Mg3TaRh4 (R-3m)

Mg3TaRh4 was built from Mg3TiRh4 (R-3m) by replacing Ti by Ta.

r2SCAN: meta-GGA DFT (our DFT code), gave the structure
PBEsol: plane-wave DFT (our DFT code), relaxed for itself
PET-MAD-S 1.6: machine-learned potential, relaxed for itself

Computing times, on virtual CPUs of a shared AMD EPYC server
Method | k-points | One run
r2SCAN (our DFT code) | 9×9×9 | 81 s on 1 CPU
PBEsol (our DFT code) | 9×9×9 | 52 s on 1 CPU
SCAN (VASP) | 9×9×9 | not given
rMS-RPBEl (VASP) | 9×9×9 | not given
HSE06 (our DFT code) | 7×7×7 | 1.8 min on 6 CPUs
PET-MAD-S 1.6 | n/a | under 1 s on 1 CPU
PBEsol+DMFT (w2dynamics) | 10×10×10 | not given
One run is the wall time to compute the 8-atom cell from scratch, at fixed geometry with those k-points, plus any analysis of its bands, orbitals and charges, which differs between methods. DMFT's k-points and times are for primitive cells, which can have fewer atoms, and one run covers its bands and all the iterations of its loop.

The resistivity is only the part that phonons cause in a perfect, ordered crystal, by the Boltzmann equation with harmonic phonons and no thermal expansion. In tests, half of 74 compounds measured 1.1 to 2 times r2SCAN's value, or 1.2 to 2.1 times PBEsol's, in part from their defects. A quarter measured more, carbides often several times as much, and a few about a third less than was computed. Spin-orbit coupling is left out, and can matter with Ta: in tests with Ta, W, Re, Ir and Pt, leaving it out put the resistivity 4 to 36% low. The mean over directions is the inverse of the mean conductivity, and is near a polycrystal's value.

data_Mg3TaRh4
_symmetry_space_group_name_H-M 'R-3m'
_symmetry_Int_Tables_number 166
_cell_length_a 4.408
_cell_length_b 4.408
_cell_length_c 21.376
_cell_angle_alpha 90
_cell_angle_beta 90
_cell_angle_gamma 120
loop_
_atom_site_label
_atom_site_fract_x
_atom_site_fract_y
_atom_site_fract_z
Mg1 0 0 0
Mg2 0 0 0.2533
Ta1 0 0 0.5
Rh1 0 0 0.1276
Rh2 0 0 0.3789

Formation energy (eV/atom): r2SCAN gives −0.657, PBEsol gives −0.578, PET-MAD-S 1.6 gives −0.690
Volume per atom (Å³): r2SCAN gives 14.99, PBEsol gives 14.84, PET-MAD-S 1.6 gives 14.98
Resistivity from phonons at 300 K (mean over directions), in μΩ cm: r2SCAN gives 9.71, PBEsol gives 9.66
Bulk modulus (GPa): PBEsol gives 159, PET-MAD-S 1.6 gives 142

It has no band gap in r2SCAN. It has none in HSE06 either. Dynamical mean-field theory (PBEsol+DMFT in w2dynamics; U = 4.5 eV and J = 0.67 eV on Rh d) describes the paramagnet at 600 K. Such results depend on U and J. The paramagnet is a Fermi liquid. It has a mass enhancement of 1.0 and no large unscreened d moment.

At 0 K, r2SCAN finds no imaginary vibration in a supercell of 512 atoms.